Relaxed structures: Pt6AgIn

Biaxial strain was applied to Pt6AgIn in the (110) plane. Positive strain is tensile. The atoms and the rest of the lattice relaxed, so that the only stress is the imposed one.

Pt6AgIn (P4/mmm), -2% biaxial strain in the (110) plane, relaxed in r2SCAN (VASP):
{"group": "Cmmm", "cell": {"a": 5.554, "b": 5.834, "c": 7.792}, "sites": [["Ag", "2d", 0, 0, 0.5], ["In", "2a", 0, 0, 0], ["Pt", "2b", 0, 0.5, 0], ["Pt", "2c", 0, 0.5, 0.5], ["Pt", "8m", 0.25, 0.25, 0.251]]}

Pt6AgIn (P4/mmm), -2% biaxial strain in the (110) plane, relaxed in PBEsol (GPAW):
{"group": "Cmmm", "cell": {"a": 5.51, "b": 5.781, "c": 7.747}, "sites": [["Ag", "2d", 0, 0, 0.5], ["In", "2a", 0, 0, 0], ["Pt", "2b", 0, 0.5, 0], ["Pt", "2c", 0, 0.5, 0.5], ["Pt", "8m", 0.25, 0.25, 0.2516]]}

Pt6AgIn (P4/mmm), -1% biaxial strain in the (110) plane, relaxed in r2SCAN (VASP):
{"group": "Cmmm", "cell": {"a": 5.61, "b": 5.743, "c": 7.871}, "sites": [["Ag", "2d", 0, 0, 0.5], ["In", "2a", 0, 0, 0], ["Pt", "2b", 0, 0.5, 0], ["Pt", "2c", 0, 0.5, 0.5], ["Pt", "8m", 0.25, 0.25, 0.2509]]}

Pt6AgIn (P4/mmm), -1% biaxial strain in the (110) plane, relaxed in PBEsol (GPAW):
{"group": "Cmmm", "cell": {"a": 5.566, "b": 5.695, "c": 7.826}, "sites": [["Ag", "2d", 0, 0, 0.5], ["In", "2a", 0, 0, 0], ["Pt", "2b", 0, 0.5, 0], ["Pt", "2c", 0, 0.5, 0.5], ["Pt", "8m", 0.25, 0.25, 0.2515]]}

Pt6AgIn (P4/mmm), +1% biaxial strain in the (110) plane, relaxed in r2SCAN (VASP):
{"group": "Cmmm", "cell": {"a": 5.605, "b": 5.724, "c": 8.03}, "sites": [["Ag", "2d", 0, 0, 0.5], ["In", "2a", 0, 0, 0], ["Pt", "2b", 0, 0.5, 0], ["Pt", "2c", 0, 0.5, 0.5], ["Pt", "8m", 0.25, 0.25, 0.2509]]}

Pt6AgIn (P4/mmm), +1% biaxial strain in the (110) plane, relaxed in PBEsol (GPAW):
{"group": "Cmmm", "cell": {"a": 5.564, "b": 5.678, "c": 7.984}, "sites": [["Ag", "2d", 0, 0, 0.5], ["In", "2a", 0, 0, 0], ["Pt", "2b", 0, 0.5, 0], ["Pt", "2c", 0, 0.5, 0.5], ["Pt", "8m", 0.25, 0.25, 0.2516]]}

Pt6AgIn (P4/mmm), +2% biaxial strain in the (110) plane, relaxed in r2SCAN (VASP):
{"group": "Cmmm", "cell": {"a": 5.555, "b": 5.78, "c": 8.11}, "sites": [["Ag", "2d", 0, 0, 0.5], ["In", "2a", 0, 0, 0], ["Pt", "2b", 0, 0.5, 0], ["Pt", "2c", 0, 0.5, 0.5], ["Pt", "8m", 0.25, 0.25, 0.2509]]}

Pt6AgIn (P4/mmm), +2% biaxial strain in the (110) plane, relaxed in PBEsol (GPAW):
{"group": "Cmmm", "cell": {"a": 5.515, "b": 5.735, "c": 8.064}, "sites": [["Ag", "2d", 0, 0, 0.5], ["In", "2a", 0, 0, 0], ["Pt", "2b", 0, 0.5, 0], ["Pt", "2c", 0, 0.5, 0.5], ["Pt", "8m", 0.25, 0.25, 0.2517]]}

Pt6AgIn (P4/mmm), +2% biaxial strain in the (110) plane, other dimensions held, relaxed in r2SCAN (VASP):
{"group": "Cmmm", "cell": {"a": 5.667, "b": 5.78, "c": 8.11}, "sites": [["Ag", "2d", 0, 0, 0.5], ["In", "2a", 0, 0, 0], ["Pt", "2b", 0, 0.5, 0], ["Pt", "2c", 0, 0.5, 0.5], ["Pt", "8m", 0.25, 0.25, 0.2506]]}

Pt6AgIn (P4/mmm), +2% biaxial strain in the (110) plane, other dimensions held, relaxed in PBEsol (GPAW):
{"group": "Cmmm", "cell": {"a": 5.622, "b": 5.735, "c": 8.064}, "sites": [["Ag", "2d", 0, 0, 0.5], ["In", "2a", 0, 0, 0], ["Pt", "2b", 0, 0.5, 0], ["Pt", "2c", 0, 0.5, 0.5], ["Pt", "8m", 0.25, 0.25, 0.2515]]}
